Relaxed structures: Cs2NiF6

In Cs2NiF6, every Cs atom was replaced by K or Rb. Each began in the structure of Cs2NiF6, and the atoms and the lattice relaxed within its symmetry.

Cs2NiF6 (Fm-3m), relaxed in r2SCAN (VASP):
{"group": "Fm-3m", "cell": {"a": 8.875}, "sites": [["Cs", "8c", 0.25, 0.25, 0.25], ["F", "24e", 0, 0, 0.2016], ["Ni", "4a", 0, 0, 0]]}

Cs2NiF6 (Fm-3m), relaxed in TPSS (VASP):
{"group": "Fm-3m", "cell": {"a": 9.035}, "sites": [["Cs", "8c", 0.25, 0.25, 0.25], ["F", "24e", 0, 0, 0.2002], ["Ni", "4a", 0, 0, 0]]}

K2NiF6 (Fm-3m), relaxed in r2SCAN (VASP):
{"group": "Fm-3m", "cell": {"a": 8.018}, "sites": [["F", "24e", 0, 0, 0.2225], ["K", "8c", 0.25, 0.25, 0.25], ["Ni", "4a", 0, 0, 0]]}

K2NiF6 (Fm-3m), relaxed in PBEsol (Quantum ESPRESSO):
{"group": "Fm-3m", "cell": {"a": 8.079}, "sites": [["F", "24e", 0, 0, 0.2206], ["K", "8c", 0.25, 0.25, 0.25], ["Ni", "4a", 0, 0, 0]]}

K2NiF6 (Fm-3m), relaxed in TPSS (VASP):
{"group": "Fm-3m", "cell": {"a": 8.256}, "sites": [["F", "24e", 0, 0, 0.2184], ["K", "8c", 0.25, 0.25, 0.25], ["Ni", "4a", 0, 0, 0]]}

Rb2NiF6 (Fm-3m), relaxed in r2SCAN (VASP):
{"group": "Fm-3m", "cell": {"a": 8.388}, "sites": [["F", "24e", 0, 0, 0.213], ["Ni", "4a", 0, 0, 0], ["Rb", "8c", 0.25, 0.25, 0.25]]}

Rb2NiF6 (Fm-3m), relaxed in TPSS (VASP):
{"group": "Fm-3m", "cell": {"a": 8.599}, "sites": [["F", "24e", 0, 0, 0.2101], ["Ni", "4a", 0, 0, 0], ["Rb", "8c", 0.25, 0.25, 0.25]]}

Rb2NiF6 (Fm-3m), held on the lattice of Cs2NiF6, relaxed in r2SCAN (VASP):
{"group": "Fm-3m", "cell": {"a": 8.874}, "sites": [["F", "24e", 0, 0, 0.2019], ["Ni", "4a", 0, 0, 0], ["Rb", "8c", 0.25, 0.25, 0.25]]}

Rb2NiF6 (Fm-3m), held on the lattice of Cs2NiF6, relaxed in TPSS (VASP):
{"group": "Fm-3m", "cell": {"a": 9.034}, "sites": [["F", "24e", 0, 0, 0.2005], ["Ni", "4a", 0, 0, 0], ["Rb", "8c", 0.25, 0.25, 0.25]]}
